Ge11C (Cm)

Ge11C was derived from Ge11Si (Cm; itself made from Ge by substitution) by replacing Si by C.

How was it computed?
The geometry is from PBE (GPAW, 550 eV cutoff) under symmetry constraints. Values from the machine-learned potential PET-OMAD-S follow a separate relaxation.

Computing times, on virtual CPUs of a shared server
Method | k-points | One run
PBE (GPAW) | 7×5×7 | 3.5 min on 8 CPUs
MS2 (VASP) | 7×5×7 | not given
PET-OMAD-S | n/a | under 1 s on 1 CPU
One run is the wall time to compute the 12-atom cell from scratch, at fixed geometry with those k-points, plus any analysis of its bands, orbitals and charges, which differs between methods.

The density of states is a broadened average over interpolated bands, and can be 20% or more from the value at the Fermi level itself. The formation energy's elemental references include diamond-cubic C.

What does the calculation predict?
Property | PBE | PET-OMAD-S
Formation energy (eV/atom) | 0.211 | 0.194
Volume per atom (Å³) | 21.83 | 20.71
Bulk modulus (GPa) | n/a | 72
Density of states within 0.4 eV of E_F (states/eV per atom) | 0.11 | n/a

It has no band gap in PBE, and the states at the Fermi level are mainly Ge p.

What is known of its stability?
At 0 K, PET-OMAD-S finds no imaginary vibration in a supercell of 48 atoms. In PBE it is unstable against its elements.

Where are the atoms?
The crystal is monoclinic (Cm). Its primitive cell in POSCAR format:
Ge11C
1.0
0 3.9526 0
-2.2957 0 6.4587
10.2695 -1.9763 -0.0216
C Ge
1 11
Direct
0.9566 0.6297 0.9132
0.9928 0.9529 0.9856
0.4587 0.1223 0.9173
0.491 0.5266 0.982
0.333 0.9944 0.6661
0.7974 0.1397 0.5948
0.8503 0.5208 0.7006
0.2942 0.6175 0.5884
0.6709 0.0114 0.3418
0.1201 0.111 0.2402
0.163 0.4915 0.326
0.622 0.6324 0.2439